Relaxed structures: NbW2Mo

Films of NbW2Mo with (010) faces were cut to different thicknesses. Each has the bulk's composition, and bare surfaces. Indices refer to the conventional cell of the ordered crystal (Cmm2). The in-plane lattice was held at the bulk's, and all atoms relaxed.

NbW2Mo (Cmm2), relaxed in PBEsol (Quantum ESPRESSO):
{"group": "Cmm2", "cell": {"a": 3.171, "b": 4.494, "c": 8.98}, "sites": [["Mo", "2b", 0, 0.5, 0.7446], ["Nb", "2a", 0, 0, 0.999], ["W", "2a", 0, 0, 0.501], ["W", "2b", 0, 0.5, 0.2555]]}

The (010) surface of NbW2Mo (Cmm2), 4.5 Å film, relaxed in PBEsol (Quantum ESPRESSO):
8
Lattice="3.1708 0 0 0 8.9797 0 0 0 15.2468" pbc="T T F"
Nb 1.585 8.976 6.432
W 0 2.196 6.624
Mo 0 6.793 6.646
W 1.585 4.484 6.653
W 1.585 2.196 8.623
W 0 4.484 8.594
Mo 1.585 6.793 8.601
Nb 0 8.976 8.815

The (010) surface of NbW2Mo (Cmm2), 6.7 Å film, relaxed in PBEsol (Quantum ESPRESSO):
12
Lattice="3.1708 0 0 0 8.9797 0 0 0 17.4936" pbc="T T F"
Nb 1.585 8.976 6.464
W 0 2.304 6.589
W 1.585 4.497 6.604
Mo 0 6.675 6.586
W 1.585 2.254 8.747
W 0 4.501 8.747
Mo 1.585 6.724 8.747
Nb 0 8.966 8.747
W 0 2.304 10.905
W 1.585 4.497 10.889
Mo 0 6.675 10.907
Nb 1.585 8.976 11.03

The (010) surface of NbW2Mo (Cmm2), 9.0 Å film, relaxed in PBEsol (Quantum ESPRESSO):
16
Lattice="3.1708 0 0 0 8.9797 0 0 0 19.7404" pbc="T T F"
Nb 1.585 0.003 6.467
W 0 2.306 6.598
W 1.585 4.485 6.594
Mo 0 6.676 6.609
W 1.585 2.275 8.745
Mo 1.585 6.705 8.739
Nb 0 8.971 8.728
W 0 4.497 8.756
W 0 2.275 10.995
W 1.585 4.497 10.984
Mo 0 6.705 11.002
Nb 1.585 8.971 11.013
W 1.585 2.306 13.143
W 0 4.485 13.146
Mo 1.585 6.676 13.131
Nb 0 0.003 13.273
